Computed properties of Pb2Sn4S3Se3 (Pm)

The starting structure is that of PbSn2Se3 (P-3m1), with half of the Se replaced by S in one ordered arrangement.

The geometry is from PBE (VASP, 450 eV cutoff) under symmetry constraints. Values from the machine-learned potential PET-OMat-S follow a separate relaxation.

Computing times, on virtual CPUs of a shared server
Method | k-points | One run
PBE (VASP) | 4×6×3 | 3.5 min on 2 CPUs
r2SCAN (VASP) | 4×6×3 | 3.4 min on 6 CPUs
PET-OMat-S | n/a | under 1 s on 1 CPU
One run is the wall time to compute the 12-atom cell from scratch, at fixed geometry with those k-points, plus any analysis of its bands, orbitals and charges, which differs between methods.

The formation energy's elemental references include the S8 molecule.

Property | Method and value
Formation energy (eV/atom) | PBE gives −0.460, PET-OMat-S gives −0.469
Bulk modulus (GPa) | PET-OMat-S gives 36
Shear modulus (GPa) | PET-OMat-S gives 17

The polar vibrations of monochalcogenides of Ge, Sn or Pb are sensitive to the pseudopotential, the basis and, with a narrow gap or none, the k-mesh. Under one functional, two programs can differ on them by tens of cm⁻¹, and even on whether the cell is stable, so a difference between methods needn't come from the functional. At 0 K, local-orbital LDA in the program CP2K finds no imaginary vibration at the zone centre.

data_Pb2Sn4S3Se3
_symmetry_space_group_name_H-M 'Pm'
_symmetry_Int_Tables_number 6
_cell_length_a 7.363
_cell_length_b 4.246
_cell_length_c 10.512
_cell_angle_alpha 90
_cell_angle_beta 90.1
_cell_angle_gamma 90
loop_
_atom_site_label
_atom_site_fract_x
_atom_site_fract_y
_atom_site_fract_z
S1 0.333 0 0.1581
S2 0.6657 0 0.8185
S3 0.8398 0.5 0.1697
Se1 0.1711 0.5 0.8271
Se2 0.9994 0 0.4904
Se3 0.5044 0.5 0.4927
Sn1 0.157 0.5 0.3343
Sn2 0.3433 0 0.6739
Sn3 0.6693 0 0.3352
Sn4 0.8197 0.5 0.6759
Pb1 0.9996 0 0.0128
Pb2 0.4978 0.5 0.0114